Relaxed structures: Cu3AsSe4

A uniaxial stress strained Cu3AsSe4 along [001]. Positive strain is tensile. The atoms and the rest of the lattice relaxed, so that the only stress is the imposed one.

Cu3AsSe4 (I-42m), relaxed in OFR2 (VASP):
{"group": "I-42m", "cell": {"a": 5.539, "c": 10.997}, "sites": [["As", "2b", 0, 0, 0.5], ["Cu", "2a", 0, 0, 0], ["Cu", "4d", 0, 0.5, 0.25], ["Se", "8i", 0.243, 0.243, 0.87]]}

Cu3AsSe4 (I-42m), -0.8% uniaxial strain along [001], relaxed in r2SCAN (our DFT code):
{"group": "I-42m", "cell": {"a": 5.583, "c": 10.966}, "sites": [["As", "2b", 0, 0, 0.5], ["Cu", "2a", 0, 0, 0], ["Cu", "4d", 0, 0.5, 0.25], ["Se", "8i", 0.2461, 0.2461, 0.8709]]}

Cu3AsSe4 (I-42m), -0.8% uniaxial strain along [001], relaxed in PBEsol (our DFT code):
{"group": "I-42m", "cell": {"a": 5.55, "c": 10.881}, "sites": [["As", "2b", 0, 0, 0.5], ["Cu", "2a", 0, 0, 0], ["Cu", "4d", 0, 0.5, 0.25], ["Se", "8i", 0.2423, 0.2423, 0.8695]]}

Cu3AsSe4 (I-42m), -0.8% uniaxial strain along [001], relaxed in OFR2 (VASP):
{"group": "I-42m", "cell": {"a": 5.555, "c": 10.91}, "sites": [["As", "2b", 0, 0, 0.5], ["Cu", "2a", 0, 0, 0], ["Cu", "4d", 0, 0.5, 0.25], ["Se", "8i", 0.2431, 0.2431, 0.8699]]}

Cu3AsSe4 (I-42m), -0.8% uniaxial strain along [001], relaxed in HSE06 (our DFT code):
{"group": "I-42m", "cell": {"a": 5.618, "c": 10.953}, "sites": [["As", "2b", 0, 0, 0.5], ["Cu", "2a", 0, 0, 0], ["Cu", "4d", 0, 0.5, 0.25], ["Se", "8i", 0.244, 0.244, 0.3736]]}

Cu3AsSe4 (I-42m), -0.8% uniaxial strain along [001], relaxed in HISS (our DFT code):
{"group": "I-42m", "cell": {"a": 5.6, "c": 10.896}, "sites": [["As", "2b", 0, 0, 0.5], ["Cu", "2a", 0, 0, 0], ["Cu", "4d", 0, 0.5, 0.25], ["Se", "8i", 0.2416, 0.2416, 0.3746]]}

Cu3AsSe4 (I-42m), +0.8% uniaxial strain along [001], relaxed in r2SCAN (our DFT code):
{"group": "I-42m", "cell": {"a": 5.549, "c": 11.142}, "sites": [["As", "2b", 0, 0, 0.5], ["Cu", "2a", 0, 0, 0], ["Cu", "4d", 0, 0.5, 0.25], ["Se", "8i", 0.2458, 0.2458, 0.8712]]}

Cu3AsSe4 (I-42m), +0.8% uniaxial strain along [001], relaxed in PBEsol (our DFT code):
{"group": "I-42m", "cell": {"a": 5.515, "c": 11.056}, "sites": [["As", "2b", 0, 0, 0.5], ["Cu", "2a", 0, 0, 0], ["Cu", "4d", 0, 0.5, 0.25], ["Se", "8i", 0.242, 0.242, 0.8698]]}

Cu3AsSe4 (I-42m), +0.8% uniaxial strain along [001], relaxed in OFR2 (VASP):
{"group": "I-42m", "cell": {"a": 5.523, "c": 11.086}, "sites": [["As", "2b", 0, 0, 0.5], ["Cu", "2a", 0, 0, 0], ["Cu", "4d", 0, 0.5, 0.25], ["Se", "8i", 0.2428, 0.2428, 0.8702]]}

Cu3AsSe4 (I-42m), +0.8% uniaxial strain along [001], relaxed in HSE06 (our DFT code):
{"group": "I-42m", "cell": {"a": 5.583, "c": 11.13}, "sites": [["As", "2b", 0, 0, 0.5], ["Cu", "2a", 0, 0, 0], ["Cu", "4d", 0, 0.5, 0.25], ["Se", "8i", 0.2445, 0.2445, 0.3742]]}

Cu3AsSe4 (I-42m), +0.8% uniaxial strain along [001], relaxed in HISS (our DFT code):
{"group": "I-42m", "cell": {"a": 5.566, "c": 11.071}, "sites": [["As", "2b", 0, 0, 0.5], ["Cu", "2a", 0, 0, 0], ["Cu", "4d", 0, 0.5, 0.25], ["Se", "8i", 0.2421, 0.2421, 0.3751]]}

Cu3AsSe4 (I-42m), +1.6% uniaxial strain along [001], relaxed in r2SCAN (our DFT code):
{"group": "I-42m", "cell": {"a": 5.532, "c": 11.231}, "sites": [["As", "2b", 0, 0, 0.5], ["Cu", "2a", 0, 0, 0], ["Cu", "4d", 0, 0.5, 0.25], ["Se", "8i", 0.2456, 0.2456, 0.8714]]}

Cu3AsSe4 (I-42m), +1.6% uniaxial strain along [001], relaxed in PBEsol (our DFT code):
{"group": "I-42m", "cell": {"a": 5.498, "c": 11.144}, "sites": [["As", "2b", 0, 0, 0.5], ["Cu", "2a", 0, 0, 0], ["Cu", "4d", 0, 0.5, 0.25], ["Se", "8i", 0.2419, 0.2419, 0.87]]}

Cu3AsSe4 (I-42m), +1.6% uniaxial strain along [001], relaxed in OFR2 (VASP):
{"group": "I-42m", "cell": {"a": 5.507, "c": 11.174}, "sites": [["As", "2b", 0, 0, 0.5], ["Cu", "2a", 0, 0, 0], ["Cu", "4d", 0, 0.5, 0.25], ["Se", "8i", 0.2427, 0.2427, 0.8703]]}

Cu3AsSe4 (I-42m), +1.6% uniaxial strain along [001], relaxed in HSE06 (our DFT code):
{"group": "I-42m", "cell": {"a": 5.567, "c": 11.218}, "sites": [["As", "2b", 0, 0, 0.5], ["Cu", "2a", 0, 0, 0], ["Cu", "4d", 0, 0.5, 0.25], ["Se", "8i", 0.2446, 0.2446, 0.3744]]}

Cu3AsSe4 (I-42m), +1.6% uniaxial strain along [001], relaxed in HISS (our DFT code):
{"group": "I-42m", "cell": {"a": 5.549, "c": 11.159}, "sites": [["As", "2b", 0, 0, 0.5], ["Cu", "2a", 0, 0, 0], ["Cu", "4d", 0, 0.5, 0.25], ["Se", "8i", 0.2423, 0.2423, 0.3754]]}

Cu3AsSe4 (I-42m), +1.6% uniaxial strain along [001], relaxed in LDA (CP2K):
{"group": "I-42m", "cell": {"a": 5.474, "c": 11.099}, "sites": [["As", "2b", 0, 0, 0.5], ["Cu", "2a", 0, 0, 0], ["Cu", "4d", 0, 0.5, 0.25], ["Se", "8i", 0.2415, 0.2415, 0.8699]]}

Cu3AsSe4 (I-42m), +1.6% uniaxial strain along [001], other dimensions held, relaxed in r2SCAN (our DFT code):
{"group": "I-42m", "cell": {"a": 5.566, "c": 11.231}, "sites": [["As", "2b", 0, 0, 0.5], ["Cu", "2a", 0, 0, 0], ["Cu", "4d", 0, 0.5, 0.25], ["Se", "8i", 0.2457, 0.2457, 0.8713]]}

Cu3AsSe4 (I-42m), +1.6% uniaxial strain along [001], other dimensions held, relaxed in PBEsol (our DFT code):
{"group": "I-42m", "cell": {"a": 5.533, "c": 11.144}, "sites": [["As", "2b", 0, 0, 0.5], ["Cu", "2a", 0, 0, 0], ["Cu", "4d", 0, 0.5, 0.25], ["Se", "8i", 0.242, 0.242, 0.8699]]}

Cu3AsSe4 (I-42m), +1.6% uniaxial strain along [001], other dimensions held, relaxed in OFR2 (VASP):
{"group": "I-42m", "cell": {"a": 5.539, "c": 11.174}, "sites": [["As", "2b", 0, 0, 0.5], ["Cu", "2a", 0, 0, 0], ["Cu", "4d", 0, 0.5, 0.25], ["Se", "8i", 0.2428, 0.2428, 0.8703]]}

Cu3AsSe4 (I-42m), +1.6% uniaxial strain along [001], other dimensions held, relaxed in HSE06 (our DFT code):
{"group": "I-42m", "cell": {"a": 5.6, "c": 11.218}, "sites": [["As", "2b", 0, 0, 0.5], ["Cu", "2a", 0, 0, 0], ["Cu", "4d", 0, 0.5, 0.25], ["Se", "8i", 0.2441, 0.2441, 0.3744]]}

Cu3AsSe4 (I-42m), +1.6% uniaxial strain along [001], other dimensions held, relaxed in HISS (our DFT code):
{"group": "I-42m", "cell": {"a": 5.583, "c": 11.159}, "sites": [["As", "2b", 0, 0, 0.5], ["Cu", "2a", 0, 0, 0], ["Cu", "4d", 0, 0.5, 0.25], ["Se", "8i", 0.2416, 0.2416, 0.3754]]}
